Computed properties of Al5PAsSb3 (Imm2)

The starting structure is that of AlSb (F-43m), with 1/5 of the Sb replaced by As and 1/5 of the Sb replaced by P in one ordered arrangement.

The geometry is from r2SCAN (our DFT code, 500 eV cutoff) under symmetry constraints. Single-point runs followed with the hybrid HSE06 (our DFT code).

Computing times, on virtual CPUs of a shared AMD EPYC server
Method | k-points | One run
r2SCAN (our DFT code) | 6×6×6 | 1.8 min on 1 CPU
r2SCAN+D4 (our DFT code) | 6×6×6 | 76 s on 1 CPU
PBE0 (VASP) | 3×3×3 | not given
HSE06 (our DFT code) | 3×3×3 | 84 s on 1 CPU
One run is the wall time to compute the 10-atom cell from scratch, at fixed geometry with those k-points, plus any analysis of its bands, orbitals and charges, which differs between methods.

Spin-orbit coupling is left out of the properties listed below, though the crystal holds Sb. The formation energy's elemental references include orthorhombic P. For the thermal conductivity, force constants were fitted to randomly displaced supercells, with k-meshes of their own, for the phonons' Boltzmann equation with three-phonon, four-phonon and isotope scattering. The crystal is perfect, ordered and at its 0 K volume, and conduction and scattering by electrons are left out. With r2SCAN or PBEsol, half of about 90 measured crystals came within a fifth and nine in ten within a factor of 2, not counting the softest and most anharmonic, for which no value is given. A random alloy can conduct several times less than an ordered one, and tens of times less if its masses differ widely. A learned potential lacks long-range dipole forces, and is typically 10 to 25% from DFT.

data_Al5PAsSb3
_symmetry_space_group_name_H-M 'Imm2'
_symmetry_Int_Tables_number 44
_cell_length_a 4.202
_cell_length_b 4.203
_cell_length_c 29.577
_cell_angle_alpha 90
_cell_angle_beta 90
_cell_angle_gamma 90
loop_
_atom_site_label
_atom_site_fract_x
_atom_site_fract_y
_atom_site_fract_z
Al1 0 0 0.9974
Al2 0 0 0.5889
Al3 0 0 0.1967
Al4 0 0 0.8047
Al5 0 0 0.4123
P1 0 0.5 0.4551
As1 0 0.5 0.0429
Sb1 0.5 0 0.1428
Sb2 0 0.5 0.2507
Sb3 0.5 0 0.3584

Band gap (eV): r2SCAN gives 1.28, HSE06 gives 1.60
Formation energy (eV/atom): r2SCAN gives −0.388
Volume per atom (Å³): r2SCAN gives 26.12
Mean lattice thermal conductivity at 300 K (W/(m K)): r2SCAN gives 27.5

In r2SCAN the valence edge is mainly Sb p. PBE0 typically makes a semiconductor's gap 0.5 eV too wide. The hybrid PBE0 in the program VASP disagrees on the band gap, giving 2.32 eV. PBEsol in our DFT code disagrees on the formation energy, giving −0.232 eV/atom.

At 0 K, r2SCAN finds no imaginary vibration at the zone centre.